Relaxed structures: Mo2SeTe3

Biaxial strain was applied to Mo2SeTe3 in the (0001) plane. Positive strain is tensile. The atoms and the rest of the lattice relaxed, so that the only stress is the imposed one.

Mo2SeTe3 (P3m1), -0.75% biaxial strain in the (0001) plane, relaxed in rev-vdW-DF2 (VASP):
{"group": "P3m1", "cell": {"a": 3.449, "c": 13.844}, "sites": [["Mo", "1a", 0, 0, 0.7546], ["Mo", "1c", "2/3", "1/3", 0.2393], ["Se", "1a", 0, 0, 0.1228], ["Te", "1a", 0, 0, 0.3738], ["Te", "1c", "2/3", "1/3", 0.6212], ["Te", "1c", "2/3", "1/3", 0.8883]]}

Mo2SeTe3 (P3m1), +0.75% biaxial strain in the (0001) plane, relaxed in rev-vdW-DF2 (VASP):
{"group": "P3m1", "cell": {"a": 3.502, "c": 13.742}, "sites": [["Mo", "1a", 0, 0, 0.7546], ["Mo", "1c", "2/3", "1/3", 0.2393], ["Se", "1a", 0, 0, 0.1232], ["Te", "1a", 0, 0, 0.3734], ["Te", "1c", "2/3", "1/3", 0.6217], ["Te", "1c", "2/3", "1/3", 0.8878]]}

Mo2SeTe3 (P3m1), +1.5% biaxial strain in the (0001) plane, relaxed in rev-vdW-DF2 (VASP):
{"group": "P3m1", "cell": {"a": 3.528, "c": 13.692}, "sites": [["Mo", "1a", 0, 0, 0.7545], ["Mo", "1c", "2/3", "1/3", 0.2394], ["Se", "1a", 0, 0, 0.1235], ["Te", "1a", 0, 0, 0.3732], ["Te", "1c", "2/3", "1/3", 0.6219], ["Te", "1c", "2/3", "1/3", 0.8875]]}

Mo2SeTe3 (P3m1), +1.5% biaxial strain in the (0001) plane, other dimensions held, relaxed in rev-vdW-DF2 (VASP):
{"group": "P3m1", "cell": {"a": 3.528, "c": 13.793}, "sites": [["Mo", "1a", 0, 0, 0.7546], ["Mo", "1c", "2/3", "1/3", 0.2393], ["Se", "1a", 0, 0, 0.1242], ["Te", "1a", 0, 0, 0.3723], ["Te", "1c", "2/3", "1/3", 0.6229], ["Te", "1c", "2/3", "1/3", 0.8867]]}
